Crystal record: Mg2ZnAl2Si3N8 (Pm)

This crystal was derived from Zn3In2Si3N8 (Pm; itself made from InGa3N4 by substitution) by replacing In by Al, then replacing 66.7% of the Zn by Mg in an ordered pattern.

Method
We optimised the atoms and lattice with plane-wave PBEsol in VASP, keeping the symmetry. We then ran the hybrid HSE06@PBE (GPAW) on the result. For comparison we relaxed it with the machine-learned potential SevenNet-l3i5.

Computing times, on virtual CPUs of a shared server
Method | k-points | One run
PBEsol (VASP) | 5×8×3 | not given
r2SCAN (VASP) | 5×8×3 | not given
HSE06@PBE (GPAW) | 3×5×2 | 6 min on 4 CPUs
SevenNet-l3i5 | n/a | 1.3 s on 1 CPU
One run is the wall time to compute the 16-atom cell from scratch, at fixed geometry with those k-points, plus any analysis of its bands, orbitals and charges, which differs between methods.

Structure
The crystal is monoclinic (Pm). Its primitive cell in POSCAR format:
Mg2ZnAl2Si3N8
1.0
5.5196 0 0.0011
0 3.059 0
-0.4627 0 9.9669
N Si Mg Zn Al
8 3 2 1 2
Direct
0.1839 0.5 0.0663
0.1882 0.5 0.5531
0.0395 0 0.2871
0.9619 0 0.8172
0.6677 0 0.0528
0.6369 0 0.5677
0.4777 0.5 0.3278
0.5223 0.5 0.8046
0.1863 0.5 0.2483
0.6697 0 0.7549
0.4738 0.5 0.503
0.1542 0.5 0.7483
0.673 0 0.2543
0.9982 0 0.4944
0.992 0 0.0051
0.5081 0.5 0.9987

Properties
Property | Method and value
Band gap (eV) | PBEsol gives 2.11, HSE06@PBE gives 3.64
Formation energy (eV/atom) | PBEsol gives −1.136, SevenNet-l3i5 gives −1.034
Volume per atom (Å³) | PBEsol gives 10.52, SevenNet-l3i5 gives 10.79
Bulk modulus (GPa) | SevenNet-l3i5 gives 175
Harmonic-mean electron mass (m_e) | PBEsol gives 0.371
Harmonic-mean hole mass (m_e) | PBEsol gives 0.97

In PBEsol the gap is direct; the valence edge is mainly N p.

Stability
At 0 K, SevenNet-l3i5 finds no imaginary vibration in a supercell of 32 atoms.